Crystal record: BaSc2S3 (P-3m1)

This crystal was modelled from BaLa2S3 (P-3m1) by replacing La by Sc.

r2SCAN: meta-GGA DFT, gave the structure
HSE06: hybrid DFT, relaxed for itself

Computing times, on virtual CPUs of a shared Intel Xeon server
Method | k-points | One run
r2SCAN | 11×11×4 | 57 s on 1 CPU
r2SCAN+SOC | 11×11×4 | 92 s on 1 CPU
HSE06 | 9×9×3 | 96 s on 2 CPUs
One run is the wall time to compute the 6-atom cell from scratch, at fixed geometry with those k-points, plus any analysis of its bands, orbitals and charges, which differs between methods.

The formation energy's elemental references include the S8 molecule. The plasma energy is the unscreened one, from the bands' slopes on the Fermi surface, which was sampled on a fine grid of its own, and not on the k-mesh. It is not the plasmon's energy, which is shifted by transitions between bands. Among metals that have been measured, Drude fits to optical data mostly come within 10% of such values for simple and noble metals. They are up to about 40% lower for transition metals and their compounds, and lower still for strongly correlated ones. The mean over directions is a root mean square. The resistivity is only the part that phonons cause in a perfect, ordered crystal, by the Boltzmann equation with harmonic phonons and no thermal expansion. In tests, half of 74 compounds measured 1.1 to 2 times r2SCAN's value, or 1.2 to 2.1 times PBEsol's, in part from their defects. A quarter measured more, carbides often several times as much, and a few about a third less than was computed. The mean over directions is the inverse of the mean conductivity, and is near a polycrystal's value. HSE06 tends to make a metal's bands too wide and its moments too large, so a GGA is often nearer to measurement.

{"space_group": "P-3m1 (No. 164)", "abc_angstrom": [3.845, 3.845, 10.069], "angles": [90, 90, 120], "sites": [["S", "1b", 0, 0, 0.5], ["S", "2d", 0.6667, 0.3333, 0.2152], ["Ba", "1a", 0, 0, 0], ["Sc", "2d", 0.3333, 0.6667, 0.3539]]}

At 0 K, r2SCAN finds no imaginary vibration in a supercell of 192 atoms.

Method | Formation energy (eV/atom) | Volume per atom (Å³) | Resistivity from phonons at 300 K (mean over directions), in μΩ cm | Drude plasma energy (mean over directions), in eV
r2SCAN | −2.170 | 21.48 | 32.6 | 4.12
HSE06 | −2.048 | 21.22 | n/a | n/a

It has no band gap in r2SCAN, and the states at the Fermi level are mainly Sc d. It has none in HSE06 either.